Relaxed structures: W3Mo

Films of W3Mo with (010) faces were cut to different thicknesses. Each has the bulk's composition, and bare surfaces. Indices refer to the conventional cell of the ordered crystal (P21/m). On the cubic axes of the simpler crystal in which Mo and W aren't told apart, (010) is of the type {110}. The in-plane lattice was held at the bulk's, and all atoms relaxed.

W3Mo (P21/m), relaxed in PBEsol (VASP):
{"group": "P2_1/m", "cell": {"a": 5.225, "b": 4.45, "c": 5.462, "beta": 100.04}, "sites": [["Mo", "2e", 0.3748, 0.75, 0.562], ["W", "2e", 0.1249, 0.25, 0.6869], ["W", "2e", 0.1253, 0.25, 0.1872], ["W", "2e", 0.375, 0.75, 0.0622]]}

The (010) surface of W3Mo (P21/m), 4.4 Å film, relaxed in PBEsol (VASP):
8
Lattice="5.4622 0 0 -0.9109 5.1446 0 0 0 15.225" pbc="T T F"
W 0.905 0.648 6.586
W 3.644 0.644 6.6
Mo 1.823 3.213 6.588
W 4.549 3.215 6.589
W 0.002 1.929 8.636
Mo 2.728 1.932 8.637
W 0.907 4.501 8.625
W 3.646 4.497 8.639

The (010) surface of W3Mo (P21/m), 6.7 Å film, relaxed in PBEsol (VASP):
12
Lattice="5.4622 0 0 -0.9109 5.1446 0 0 0 17.45" pbc="T T F"
W 0.904 0.645 6.566
W 3.642 0.642 6.577
Mo 1.82 3.216 6.567
W 4.556 3.216 6.567
W 0.002 1.928 8.725
Mo 2.732 1.926 8.725
W 0.908 4.505 8.725
W 3.64 4.501 8.725
W 0.904 0.645 10.884
W 3.642 0.642 10.873
Mo 1.82 3.216 10.883
W 4.556 3.216 10.883

The (010) surface of W3Mo (P21/m), 8.9 Å film, relaxed in PBEsol (VASP):
16
Lattice="5.4622 0 0 -0.9109 5.1446 0 0 0 19.675" pbc="T T F"
W 0.903 0.647 6.567
W 3.642 0.644 6.576
Mo 1.821 3.216 6.561
W 4.554 3.218 6.567
W 0.001 1.929 8.719
Mo 2.73 1.928 8.719
W 0.912 4.502 8.717
W 3.64 4.501 8.72
W 0.911 0.643 10.955
W 3.639 0.642 10.958
Mo 1.821 3.216 10.956
W 4.55 3.216 10.956
W -0.003 1.926 13.108
Mo 2.731 1.928 13.114
W 0.909 4.501 13.099
W 3.649 4.497 13.108
